Trigonal Rb5CuBi2 from first principles

This crystal was built from Rb5AgSb2 (R-3m) by replacing Sb by Bi, then replacing Ag by Cu.

VASP relaxed the cell in HSE06, with PBE PAW potentials (Cu, Rb_sv, Bi_d), a 500 eV cutoff, Gaussian smearing of 0.02 eV, 25% exact exchange screened at 0.2 1/Å, and energies, forces and stresses corrected to twice the k-points along each axis by r2SCAN's change. That geometry also served for G0W0@r2SCAN (VASP).

Computing times, on virtual CPUs of a shared Intel Xeon server
Method | k-points | One run
HSE06 (VASP) | 3×3×3 | 7.6 min on 16 CPUs
r2SCAN (VASP) | 5×5×5 | 4.7 min on 6 CPUs
LAK (VASP) | 5×5×5 | 12 min on 4 CPUs
PBE0-1/3 (VASP) | 3×3×3 | 4.9 min on 16 CPUs
G0W0@r2SCAN (VASP) | 2×2×2 | 28 min on 16 CPUs
evGW0@r2SCAN (VASP) | 2×2×2 | 29 min on 16 CPUs
One run is the wall time to compute the 8-atom cell from scratch, at fixed geometry with those k-points, plus any analysis of its bands, orbitals and charges, which differs between methods. Semilocal runs correct the energies, forces and stresses of HSE06 (VASP) for a coarse k-mesh, and a single run's time leaves them out.

The G0W0@r2SCAN gap is rough, as its basis and k-mesh aren't fully converged. Spin-orbit coupling is left out of the properties listed below, though the crystal holds Bi. The HSE06 k-mesh is coarse, which can put its gap about 0.05 eV off.

data_Rb5CuBi2
_symmetry_space_group_name_H-M 'R-3m'
_symmetry_Int_Tables_number 166
_cell_length_a 6.317
_cell_length_b 6.317
_cell_length_c 29.63
_cell_angle_alpha 90
_cell_angle_beta 90
_cell_angle_gamma 120
loop_
_atom_site_label
_atom_site_fract_x
_atom_site_fract_y
_atom_site_fract_z
Rb1 0 0 0
Rb2 0 0 0.1367
Rb3 0 0 0.2832
Cu1 0 0 0.5
Bi1 0 0 0.4127

Method | Band gap (eV) | Formation energy (eV/atom) | Volume per atom (Å³) | Harmonic-mean electron mass (m_e)
HSE06 | 0.70 | −0.348 | 42.67 | 0.139
G0W0@r2SCAN | 0.99 | n/a | n/a | n/a

In HSE06 the gap is indirect; the conduction edge is mainly Bi s, Rb s and Cu d. The self-consistent evGW0@r2SCAN in the program VASP gives a band gap of 1.07 eV. PBE0-1/3 typically makes a semiconductor's gap 1.1 eV too wide. The hybrid PBE0-1/3 in the program VASP disagrees on the band gap, giving 1.68 eV. LDA in the program VASP disagrees on the band gap, giving 0.04 eV. OFR2 in the program VASP has no result, as it failed a test of convergence.

At 0 K, the machine-learned potential MACE-MPA-0 finds almost no stiffness against one strain.